Computed properties of CuInAl3GaS8 (R3m)

CuInAl3GaS8 was derived from CuInAl4O8 (F-43m; itself made from MgAl2O4 by substitution) by replacing 25% of the Al by Ga in an ordered pattern, then replacing O by S.

The DFT code relaxed the cell in r2SCAN, with the DFT code's soft PAW datasets, plane waves to 500 eV, Gaussian smearing of 0.1 eV. A copy was also relaxed with the hybrid HSE06 and PBEsol.

Computing times, on virtual CPUs of a shared Intel Xeon server
Method | k-points | One run
r2SCAN | 5×5×5 | 1.8 min on 1 CPU
PBEsol | 5×5×5 | 73 s on 1 CPU
PBEsol0 | 3×3×3 | 2.6 min on 1 CPU
HSE06 | 3×3×3 | 2.5 min on 1 CPU
One run is the wall time to compute the 14-atom cell from scratch, at fixed geometry with those k-points, plus any analysis of its bands, orbitals and charges, which differs between methods. Semilocal runs correct the energies, forces and stresses of PBEsol0 and HSE06 for a coarse k-mesh, and a single run's time leaves them out.

The formation energy's elemental references include the S8 molecule. The HSE06 k-mesh is coarse, which can put its gap about 0.05 eV off.

data_CuInAl3GaS8
_symmetry_space_group_name_H-M 'R3m'
_symmetry_Int_Tables_number 160
_cell_length_a 7.166
_cell_length_b 7.166
_cell_length_c 17.591
_cell_angle_alpha 90
_cell_angle_beta 90
_cell_angle_gamma 120
loop_
_atom_site_label
_atom_site_fract_x
_atom_site_fract_y
_atom_site_fract_z
S1 0.1582 0.3164 0.2121
S2 0 0 0.8886
S3 0.2965 0.1483 0.0354
S4 0 0 0.3677
Ga1 0 0 0.133
Al1 0.3161 0.1581 0.2897
Cu1 0 0 0.5001
In1 0 0 0.7493

Property | Method and value
Band gap (eV) | r2SCAN gives 1.07, HSE06 gives 1.87, PBEsol gives 0.74
Formation energy (eV/atom) | r2SCAN gives −1.011, HSE06 gives −0.969, PBEsol gives −0.887
Volume per atom (Å³) | r2SCAN gives 18.62, HSE06 gives 18.63, PBEsol gives 18.35
Bulk modulus (GPa) | PBEsol gives 90

In r2SCAN the gap is nearly direct; the valence edge is mainly Cu d and S p. The hybrid PBEsol0 in a DFT program disagrees on the band gap, giving 2.61 eV.

At 0 K, r2SCAN finds no imaginary vibration at the zone centre.